Relaxed structures: MgCdZnO3

A uniaxial stress strained MgCdZnO3 along [001]. Positive strain is tensile. Indices refer to the conventional cell of the ordered crystal (Cm). The atoms and the rest of the lattice relaxed, so that the only stress is the imposed one.

MgCdZnO3 (Cm), +1% uniaxial strain along [001], relaxed in PBEsol (VASP):
{"group": "Cm", "cell": {"a": 11.082, "b": 3.309, "c": 4.769, "beta": 115.38}, "sites": [["Cd", "2a", 0.1665, 0.5, 0.6597], ["Mg", "2a", 0.4964, 0.5, 0.999], ["O", "2a", 0.166, 0, 0.9613], ["O", "2a", 0.3477, 0.5, 0.5789], ["O", "2a", 0.4868, 0, 0.2155], ["Zn", "2a", 0.3365, 0, 0.3356]]}

MgCdZnO3 (Cm), +2% uniaxial strain along [001], relaxed in PBEsol (VASP):
{"group": "Cm", "cell": {"a": 11.061, "b": 3.295, "c": 4.816, "beta": 115.7}, "sites": [["Cd", "2a", 0.3336, 0, 0.3401], ["Mg", "2a", 0.0036, 0, 0.0011], ["O", "2a", 0.0133, 0.5, 0.7844], ["O", "2a", 0.1522, 0, 0.4208], ["O", "2a", 0.3339, 0.5, 0.0393], ["Zn", "2a", 0.1634, 0.5, 0.6644]]}

MgCdZnO3 (Cm), +3% uniaxial strain along [001], relaxed in PBEsol (VASP):
{"group": "Cm", "cell": {"a": 11.042, "b": 3.281, "c": 4.864, "beta": 116.01}, "sites": [["Cd", "2a", 0.1663, 0.5, 0.6602], ["Mg", "2a", 0.4964, 0.5, 0.9988], ["O", "2a", 0.1662, 0, 0.9601], ["O", "2a", 0.3478, 0.5, 0.5795], ["O", "2a", 0.4867, 0, 0.2157], ["Zn", "2a", 0.3367, 0, 0.3357]]}

MgCdZnO3 (Cm), +3% uniaxial strain along [001], other dimensions held, relaxed in PBEsol (VASP):
{"group": "Cm", "cell": {"a": 11.164, "b": 3.322, "c": 4.864, "beta": 115.72}, "sites": [["Cd", "2a", 0.1665, 0.5, 0.6607], ["Mg", "2a", 0.4965, 0.5, 0.9987], ["O", "2a", 0.1662, 0, 0.9602], ["O", "2a", 0.3474, 0.5, 0.5789], ["O", "2a", 0.4869, 0, 0.2165], ["Zn", "2a", 0.3365, 0, 0.335]]}
